Orthorhombic Lu2SO2 from first principles

This crystal was modelled from Lu2S3 (R-3c) by replacing 66.7% of the S by O in an ordered pattern.

Method
The geometry is from r2SCAN (our DFT code, 500 eV cutoff) under symmetry constraints. Single-point runs followed with the hybrid HSE06@PBE (GPAW). Values from PBEsol (our DFT code) follow a separate relaxation.

Computing times, on virtual CPUs of a shared Intel Xeon (Granite Rapids) server
Method | k-points | One run
r2SCAN (our DFT code) | 5×5×5 | 3.5 min on 1 CPU
PBEsol (our DFT code) | 5×5×5 | 2.7 min on 1 CPU
r2SCAN+D3(BJ) (our DFT code) | 5×5×5 | 8 min on 1 CPU
HSE06@PBE (GPAW) | 3×3×3 | not given
One run is the wall time to compute the 10-atom cell from scratch, at fixed geometry with those k-points, plus any analysis of its bands, orbitals and charges, which differs between methods.

An atom moved by 1.1 Å as the cell relaxed, so its bonds may not be those that it was built with. The cell's proportions changed by 22% as it relaxed. The formation energy's elemental references include the S8 molecule.

Structure
The crystal is orthorhombic (Ima2). Its primitive cell in fractional coordinates:
a, b, c = 6.319, 6.319, 5.848 Å; α, β, γ = 62.43°, 62.43°, 55.02°
O 0.7165 0.1756 0.0245
O 0.9835 0.5244 0.2166
O 0.0244 0.4835 0.7166
O 0.6756 0.2165 0.5245
S 0.264 0.936 0.5102
S 0.436 0.764 0.0102
Lu 0.35 0.35 0.3673
Lu 0.9943 0.2057 0.1314
Lu 0.7057 0.4943 0.6314
Lu 0.85 0.85 0.8673

Stability
At 0 K, r2SCAN finds no imaginary vibration at the zone centre.

Properties
Band gap (eV): r2SCAN gives 2.72, HSE06@PBE gives 3.30, PBEsol gives 2.20
Formation energy (eV/atom): r2SCAN gives −3.278, PBEsol gives −3.028
Volume per atom (Å³): r2SCAN gives 16.33, PBEsol gives 16.03
Mean static permittivity: r2SCAN gives 14.9, PBEsol gives 15.7

In r2SCAN the gap is indirect; the valence edge is mainly S p; the conduction edge is mainly Lu d and Lu s.

Experiment
A sample of this composition has been made, with a cell that fits P-3m1 (Ferrenti et al., 2026).